Computed properties of HfGeAs (P4/nmm)

This crystal was derived from NbGeAs (P4/nmm) by replacing Nb by Hf.

Method
r2SCAN: meta-GGA DFT (our DFT code), gave the structure
PBEsol: plane-wave DFT (our DFT code), relaxed for itself

Computing times, on virtual CPUs of a shared AMD EPYC server
Method | k-points | One run
r2SCAN (our DFT code) | 10×10×4 | 53 s on 1 CPU
PBEsol (our DFT code) | 10×10×4 | 32 s on 1 CPU
rSCAN (VASP) | 10×10×4 | not given
MS0 (VASP) | 10×10×4 | not given
HSE06 (our DFT code) | 8×8×3 | 44 s on 4 CPUs
HISS+SOC (our DFT code) | 8×8×3 | 4.7 min on 12 CPUs
One run is the wall time to compute the 6-atom cell from scratch, at fixed geometry with those k-points, plus any analysis of its bands, orbitals and charges, which differs between methods.

The plasma energy is the unscreened one, from the bands' slopes on the Fermi surface, which was sampled on a fine grid of its own, and not on the k-mesh. It is not the plasmon's energy, which is shifted by transitions between bands. Among metals that have been measured, Drude fits to optical data mostly come within 10% of such values for simple and noble metals. They are up to about 40% lower for transition metals and their compounds, and lower still for strongly correlated ones. The mean over directions is a root mean square, and can be far from the value in any one direction: here the values in the basal plane and along c differ by a factor of up to 2.3. Spin-orbit coupling can matter with Hf: in tests on metals with 5d elements, it lowered the plasma energy by 5% typically and 17% at most. The resistivity is only the part that phonons cause in a perfect, ordered crystal, by the Boltzmann equation with harmonic phonons and no thermal expansion. In tests, half of 74 compounds measured 1.1 to 2 times r2SCAN's value, or 1.2 to 2.1 times PBEsol's, in part from their defects. A quarter measured more, carbides often several times as much, and a few about a third less than was computed. Spin-orbit coupling is left out, and can matter with Hf: in tests with Ta, W, Re, Ir and Pt, leaving it out put the resistivity 4 to 36% low. The mean over directions is the inverse of the mean conductivity, and is near a polycrystal's value.

Structure
Tetragonal, P4/nmm (No. 129, origin choice 1), with a = 3.658 Å, c = 8.278 Å
Ge 2a (0, 0, 0)
As 2c (0, 1/2, 0.382)
Hf 2c (1/2, 0, 0.270)

Stability
At 0 K, r2SCAN finds no imaginary vibration in a supercell of 192 atoms.

Properties
Property | Method and value
Formation energy (eV/atom) | r2SCAN gives −0.719, PBEsol gives −0.726
Volume per atom (Å³) | r2SCAN gives 18.46, PBEsol gives 18.02
Resistivity from phonons at 300 K (mean over directions), in μΩ cm | r2SCAN gives 20.4, PBEsol gives 18.5
Drude plasma energy (mean over directions), in eV | r2SCAN gives 5.29, PBEsol gives 5.28

It has no band gap in r2SCAN, and the states at the Fermi level are mainly Hf d and As p. It has none in HSE06 or HISS+SOC either.